Trigonal TiCuB from first principles

TiCuB was modelled from TiAuB (P-3m1) by replacing Au by Cu, then relaxing it anew from a structure of space group R3m.

Method
The geometry is from r2SCAN (VASP, 520 eV cutoff) under symmetry constraints. Single-point runs followed with RPA@r2SCAN (VASP). Values from the machine-learned potential PET-OMat-S follow a separate relaxation.

Computing times, on virtual CPUs of a shared Intel Xeon server
Method | k-points | One run
r2SCAN (VASP) | 14×14×14 | 3.4 min on 12 CPUs
LAK (VASP) | 14×14×14 | 7.3 min on 6 CPUs
r2SCAN-L (VASP) | 14×14×14 | 3.5 min on 12 CPUs
RPA@r2SCAN (VASP) | n/a | 60 min on 16 CPUs
PET-OMat-S | n/a | under 1 s on 1 CPU
One run is the wall time to compute the 6-atom cell from scratch, at fixed geometry with those k-points, plus any analysis of its bands, orbitals and charges, which differs between methods. The RPA's time for a cell covers about twenty starts of its program, on the primitive cell and several k-meshes, which count as one run.

The RPA's numerical error is about 5 meV per atom in a crystal with a clear gap and 15 in one without, or at times three times that, so it doesn't resolve smaller differences. The density of states is a broadened average over interpolated bands, and can be 20% or more from the value at the Fermi level itself.

Structure
data_TiCuB
_symmetry_space_group_name_H-M 'R3m'
_symmetry_Int_Tables_number 160
_cell_length_a 2.985
_cell_length_b 2.985
_cell_length_c 27.006
_cell_angle_alpha 90
_cell_angle_beta 90
_cell_angle_gamma 120
loop_
_atom_site_label
_atom_site_fract_x
_atom_site_fract_y
_atom_site_fract_z
B1 0 0 0.3854
B2 0 0 0.7188
Ti1 0 0 0.9936
Ti2 0 0 0.1106
Cu1 0 0 0.2517
Cu2 0 0 0.5197

Properties
Property | Method and value
Formation energy (eV/atom) | r2SCAN gives −0.449, RPA@r2SCAN gives −0.426, PET-OMat-S gives −0.454
Volume per atom (Å³) | r2SCAN gives 11.58, PET-OMat-S gives 11.73
Bulk modulus (GPa) | PET-OMat-S gives 148
Density of states at E_F (states/eV per atom) | r2SCAN gives 0.50

It has no band gap in r2SCAN, and the states at the Fermi level are mainly Ti d.

Stability
At 0 K, PET-OMat-S finds no imaginary vibration in a supercell of 24 atoms. In r2SCAN another structure, of space group Cmcm, lies 181 meV/atom lower. In RPA@r2SCAN (VASP), at the r2SCAN geometry, another structure, of space group Cmcm, lies 165 meV/atom lower.